Relaxed structures: As2SSe2

Sheets with different numbers of (100) layers were taken from layered As2SSe2, stacked as in the bulk. Indices refer to the conventional cell of the ordered crystal (Cm). Each sheet stands free in vacuum, and its atoms and in-plane lattice relaxed.

A sheet of As2SSe2 (Cm), 1 layer, relaxed in PBE+D3(BJ) (VASP):
10
Lattice="9.1691 0 0 0 3.69 0 0 0 18.8022" pbc="T T F"
Se 6.473 0 6.461
As 5.242 1.845 7.669
S 0.598 1.845 7.858
As 8.256 0 8.678
S 3.476 0 9.183
Se 6.568 1.845 9.746
As 1.701 1.845 9.993
Se 0.17 0 11.008
As 4.536 0 11.191
Se 3.233 1.845 12.344

A sheet of As2SSe2 (Cm), 2 layers, relaxed in PBE+D3(BJ) (VASP):
20
Lattice="9.1533 0 0 0 3.6923 0 0 0 25.3627" pbc="T T F"
Se 6.503 0 6.434
As 5.25 1.846 7.617
S 0.595 1.846 7.849
As 8.254 0 8.677
S 3.483 0 9.149
Se 6.531 1.846 9.72
As 1.731 1.846 9.982
Se 0.203 0 11.003
As 4.572 0 11.155
Se 3.255 1.846 12.314
Se 7.201 1.846 13.084
As 5.911 0 14.263
S 1.246 0 14.431
As 8.916 1.846 15.272
S 4.187 1.846 15.737
Se 7.234 0 16.349
As 2.396 0 16.567
Se 0.898 1.846 17.605
As 5.234 1.846 17.759
Se 3.913 0 18.898
